Relaxed structures: CuInSe2

Biaxial strain was applied to CuInSe2 in the (100) plane. Positive strain is tensile. The atoms and the rest of the lattice relaxed, so that the only stress is the imposed one.

CuInSe2 (I-42d), +0.8% biaxial strain in the (100) plane, relaxed in PBEsol (GPAW):
{"group": "I2_12_12_1", "cell": {"a": 5.702, "b": 5.812, "c": 11.698}, "sites": [["Cu", "4c", 0, 0.25, 0.6249], ["In", "4c", 0, 0.25, 0.1252], ["Se", "4a", 0.2166, 0.5, 0.75], ["Se", "4b", 0.25, 0.0318, 0.5]]}

CuInSe2 (I-42d), +1.6% biaxial strain in the (100) plane, relaxed in PBEsol (GPAW):
{"group": "I2_12_12_1", "cell": {"a": 5.64, "b": 5.858, "c": 11.791}, "sites": [["Cu", "4c", 0, 0.25, 0.6248], ["In", "4c", 0, 0.25, 0.1253], ["Se", "4a", 0.2158, 0.5, 0.75], ["Se", "4b", 0.25, 0.0311, 0.5]]}

CuInSe2 (I-42d), +2.4% biaxial strain in the (100) plane, relaxed in PBEsol (GPAW):
{"group": "I2_12_12_1", "cell": {"a": 5.577, "b": 5.904, "c": 11.884}, "sites": [["Cu", "4c", 0, 0.25, 0.6247], ["In", "4c", 0, 0.25, 0.1255], ["Se", "4a", 0.2149, 0.5, 0.75], ["Se", "4b", 0.25, 0.0304, 0.5]]}

CuInSe2 (I-42d), +2.4% biaxial strain in the (100) plane, other dimensions held, relaxed in PBEsol (GPAW):
{"group": "I2_12_12_1", "cell": {"a": 5.766, "b": 5.904, "c": 11.884}, "sites": [["Cu", "4c", 0, 0.25, 0.6249], ["In", "4c", 0, 0.25, 0.1252], ["Se", "4a", 0.2177, 0.5, 0.75], ["Se", "4b", 0.25, 0.0304, 0.5]]}
